Relaxed structures: NbZn2Ga

A uniaxial stress strained NbZn2Ga along [100]. Positive strain is tensile. The atoms and the rest of the lattice relaxed, so that the only stress is the imposed one.

NbZn2Ga (P4/mmm), relaxed in BEEF-vdW (VASP):
{"group": "P4/mmm", "cell": {"a": 3.922, "c": 4.044}, "sites": [["Ga", "1c", 0.5, 0.5, 0], ["Nb", "1a", 0, 0, 0], ["Zn", "2e", 0, 0.5, 0.5]]}

NbZn2Ga (P4/mmm), -0.75% uniaxial strain along [100], relaxed in r2SCAN (our DFT code):
{"group": "Pmmm", "cell": {"a": 3.849, "b": 3.886, "c": 3.989}, "sites": [["Ga", "1f", 0.5, 0.5, 0], ["Nb", "1a", 0, 0, 0], ["Zn", "1d", 0.5, 0, 0.5], ["Zn", "1g", 0, 0.5, 0.5]]}

NbZn2Ga (P4/mmm), -0.75% uniaxial strain along [100], relaxed in PBEsol (our DFT code):
{"group": "Pmmm", "cell": {"a": 3.826, "b": 3.863, "c": 3.967}, "sites": [["Ga", "1f", 0.5, 0.5, 0], ["Nb", "1a", 0, 0, 0], ["Zn", "1d", 0.5, 0, 0.5], ["Zn", "1g", 0, 0.5, 0.5]]}

NbZn2Ga (P4/mmm), -0.75% uniaxial strain along [100], relaxed in BEEF-vdW (VASP):
{"group": "Pmmm", "cell": {"a": 3.893, "b": 3.931, "c": 4.051}, "sites": [["Ga", "1f", 0.5, 0.5, 0], ["Nb", "1a", 0, 0, 0], ["Zn", "1d", 0.5, 0, 0.5], ["Zn", "1g", 0, 0.5, 0.5]]}

NbZn2Ga (P4/mmm), -0.75% uniaxial strain along [100], relaxed in HSE06 (our DFT code):
{"group": "Pmmm", "cell": {"a": 3.858, "b": 3.897, "c": 4.019}, "sites": [["Ga", "1f", 0.5, 0.5, 0], ["Nb", "1a", 0, 0, 0], ["Zn", "1d", 0.5, 0, 0.5], ["Zn", "1g", 0, 0.5, 0.5]]}

NbZn2Ga (P4/mmm), -1.5% uniaxial strain along [100], relaxed in r2SCAN (our DFT code):
{"group": "Pmmm", "cell": {"a": 3.82, "b": 3.894, "c": 3.998}, "sites": [["Ga", "1f", 0.5, 0.5, 0], ["Nb", "1a", 0, 0, 0], ["Zn", "1d", 0.5, 0, 0.5], ["Zn", "1g", 0, 0.5, 0.5]]}

NbZn2Ga (P4/mmm), -1.5% uniaxial strain along [100], relaxed in PBEsol (our DFT code):
{"group": "Pmmm", "cell": {"a": 3.797, "b": 3.872, "c": 3.976}, "sites": [["Ga", "1f", 0.5, 0.5, 0], ["Nb", "1a", 0, 0, 0], ["Zn", "1d", 0.5, 0, 0.5], ["Zn", "1g", 0, 0.5, 0.5]]}

NbZn2Ga (P4/mmm), -1.5% uniaxial strain along [100], relaxed in BEEF-vdW (VASP):
{"group": "Pmmm", "cell": {"a": 3.863, "b": 3.94, "c": 4.06}, "sites": [["Ga", "1f", 0.5, 0.5, 0], ["Nb", "1a", 0, 0, 0], ["Zn", "1d", 0.5, 0, 0.5], ["Zn", "1g", 0, 0.5, 0.5]]}

NbZn2Ga (P4/mmm), -1.5% uniaxial strain along [100], relaxed in HSE06 (our DFT code):
{"group": "Pmmm", "cell": {"a": 3.829, "b": 3.906, "c": 4.026}, "sites": [["Ga", "1f", 0.5, 0.5, 0], ["Nb", "1a", 0, 0, 0], ["Zn", "1d", 0.5, 0, 0.5], ["Zn", "1g", 0, 0.5, 0.5]]}

NbZn2Ga (P4/mmm), -2.25% uniaxial strain along [100], relaxed in r2SCAN (our DFT code):
{"group": "Pmmm", "cell": {"a": 3.791, "b": 3.903, "c": 4.007}, "sites": [["Ga", "1f", 0.5, 0.5, 0], ["Nb", "1a", 0, 0, 0], ["Zn", "1d", 0.5, 0, 0.5], ["Zn", "1g", 0, 0.5, 0.5]]}

NbZn2Ga (P4/mmm), -2.25% uniaxial strain along [100], relaxed in PBEsol (our DFT code):
{"group": "Pmmm", "cell": {"a": 3.768, "b": 3.882, "c": 3.985}, "sites": [["Ga", "1f", 0.5, 0.5, 0], ["Nb", "1a", 0, 0, 0], ["Zn", "1d", 0.5, 0, 0.5], ["Zn", "1g", 0, 0.5, 0.5]]}

NbZn2Ga (P4/mmm), -2.25% uniaxial strain along [100], relaxed in BEEF-vdW (VASP):
{"group": "Pmmm", "cell": {"a": 3.834, "b": 3.95, "c": 4.069}, "sites": [["Ga", "1f", 0.5, 0.5, 0], ["Nb", "1a", 0, 0, 0], ["Zn", "1d", 0.5, 0, 0.5], ["Zn", "1g", 0, 0.5, 0.5]]}

NbZn2Ga (P4/mmm), -2.25% uniaxial strain along [100], relaxed in HSE06 (our DFT code):
{"group": "Pmmm", "cell": {"a": 3.8, "b": 3.915, "c": 4.034}, "sites": [["Ga", "1f", 0.5, 0.5, 0], ["Nb", "1a", 0, 0, 0], ["Zn", "1d", 0.5, 0, 0.5], ["Zn", "1g", 0, 0.5, 0.5]]}

NbZn2Ga (P4/mmm), -2.25% uniaxial strain along [100], other dimensions held, relaxed in r2SCAN (our DFT code):
{"group": "Pmmm", "cell": {"a": 3.791, "b": 3.878, "c": 3.982}, "sites": [["Ga", "1f", 0.5, 0.5, 0], ["Nb", "1a", 0, 0, 0], ["Zn", "1d", 0.5, 0, 0.5], ["Zn", "1g", 0, 0.5, 0.5]]}

NbZn2Ga (P4/mmm), -2.25% uniaxial strain along [100], other dimensions held, relaxed in PBEsol (our DFT code):
{"group": "Pmmm", "cell": {"a": 3.768, "b": 3.855, "c": 3.959}, "sites": [["Ga", "1f", 0.5, 0.5, 0], ["Nb", "1a", 0, 0, 0], ["Zn", "1d", 0.5, 0, 0.5], ["Zn", "1g", 0, 0.5, 0.5]]}

NbZn2Ga (P4/mmm), -2.25% uniaxial strain along [100], other dimensions held, relaxed in BEEF-vdW (VASP):
{"group": "Pmmm", "cell": {"a": 3.834, "b": 3.922, "c": 4.044}, "sites": [["Ga", "1f", 0.5, 0.5, 0], ["Nb", "1a", 0, 0, 0], ["Zn", "1d", 0.5, 0, 0.5], ["Zn", "1g", 0, 0.5, 0.5]]}

NbZn2Ga (P4/mmm), -2.25% uniaxial strain along [100], other dimensions held, relaxed in HSE06 (our DFT code):
{"group": "Pmmm", "cell": {"a": 3.8, "b": 3.887, "c": 4.013}, "sites": [["Ga", "1f", 0.5, 0.5, 0], ["Nb", "1a", 0, 0, 0], ["Zn", "1d", 0.5, 0, 0.5], ["Zn", "1g", 0, 0.5, 0.5]]}
